Relaxed structures: IrSnTe4

In IrSnTe4, every Te atom was replaced by S or Se. Each began in the structure of IrSnTe4, and the atoms and the lattice relaxed within its symmetry.

IrSnTe4 (P2/m), relaxed in rVV10 (our DFT code):
{"group": "P2/m", "cell": {"a": 5.6, "b": 4.166, "c": 7.438, "beta": 92.05}, "sites": [["Ir", "1f", 0, 0.5, 0.5], ["Sn", "1a", 0, 0, 0], ["Te", "2m", 0.2546, 0, 0.3626], ["Te", "2n", 0.2866, 0.5, 0.8018]]}

IrSnTe4 (P2/m), relaxed in BEEF-vdW (VASP):
{"group": "P2/m", "cell": {"a": 5.725, "b": 4.139, "c": 7.383, "beta": 92.01}, "sites": [["Ir", "1f", 0, 0.5, 0.5], ["Sn", "1a", 0, 0, 0], ["Te", "2m", 0.2471, 0, 0.3633], ["Te", "2n", 0.2789, 0.5, 0.8021]]}

IrSnTe4 (P2/m), relaxed in HSE06+D3(BJ) (our DFT code):
{"group": "P2/m", "cell": {"a": 5.27, "b": 4.039, "c": 7.152, "beta": 91.83}, "sites": [["Ir", "1f", 0, 0.5, 0.5], ["Sn", "1a", 0, 0, 0], ["Te", "2m", 0.2603, 0, 0.3607], ["Te", "2n", 0.2928, 0.5, 0.8043]]}

IrSnTe4 (P2/m), relaxed in rev-vdW-DF2 (CP2K):
{"group": "P2/m", "cell": {"a": 5.619, "b": 4.144, "c": 7.412, "beta": 91.88}, "sites": [["Ir", "1f", 0, 0.5, 0.5], ["Sn", "1a", 0, 0, 0], ["Te", "2m", 0.2541, 0, 0.362], ["Te", "2n", 0.286, 0.5, 0.8007]]}

IrSnS4 (P2/m), relaxed in rVV10 (our DFT code):
{"group": "P2/m", "cell": {"a": 5.074, "b": 3.692, "c": 6.477, "beta": 90.65}, "sites": [["Ir", "1f", 0, 0.5, 0.5], ["S", "2m", 0.2476, 0, 0.3573], ["S", "2n", 0.2726, 0.5, 0.804], ["Sn", "1a", 0, 0, 0]]}

IrSnS4 (P2/m), relaxed in HSE06+D3(BJ) (our DFT code):
{"group": "P2/m", "cell": {"a": 4.8, "b": 3.591, "c": 6.272, "beta": 90.55}, "sites": [["Ir", "1f", 0, 0.5, 0.5], ["S", "2m", 0.2543, 0, 0.3563], ["S", "2n", 0.2796, 0.5, 0.807], ["Sn", "1a", 0, 0, 0]]}

IrSnSe4 (P2/m), relaxed in rVV10 (our DFT code):
{"group": "P2/m", "cell": {"a": 5.304, "b": 3.875, "c": 6.845, "beta": 91.09}, "sites": [["Ir", "1f", 0, 0.5, 0.5], ["Se", "2m", 0.2522, 0, 0.3584], ["Se", "2n", 0.2796, 0.5, 0.8027], ["Sn", "1a", 0, 0, 0]]}

IrSnSe4 (P2/m), relaxed in BEEF-vdW (VASP):
{"group": "P2/m", "cell": {"a": 5.453, "b": 3.85, "c": 6.796, "beta": 90.75}, "sites": [["Ir", "1f", 0, 0.5, 0.5], ["Se", "2m", 0.2443, 0, 0.3572], ["Se", "2n", 0.2704, 0.5, 0.8024], ["Sn", "1a", 0, 0, 0]]}

IrSnSe4 (P2/m), relaxed in HSE06+D3(BJ) (our DFT code):
{"group": "P2/m", "cell": {"a": 5.003, "b": 3.763, "c": 6.596, "beta": 90.97}, "sites": [["Ir", "1f", 0, 0.5, 0.5], ["Se", "2m", 0.2583, 0, 0.3574], ["Se", "2n", 0.2856, 0.5, 0.8061], ["Sn", "1a", 0, 0, 0]]}

IrSnSe4 (P2/m), relaxed in rev-vdW-DF2 (CP2K):
{"group": "P2/m", "cell": {"a": 5.257, "b": 3.846, "c": 6.808, "beta": 91.02}, "sites": [["Ir", "1f", 0, 0.5, 0.5], ["Se", "2m", 0.2528, 0, 0.3596], ["Se", "2n", 0.2815, 0.5, 0.8007], ["Sn", "1a", 0, 0, 0]]}
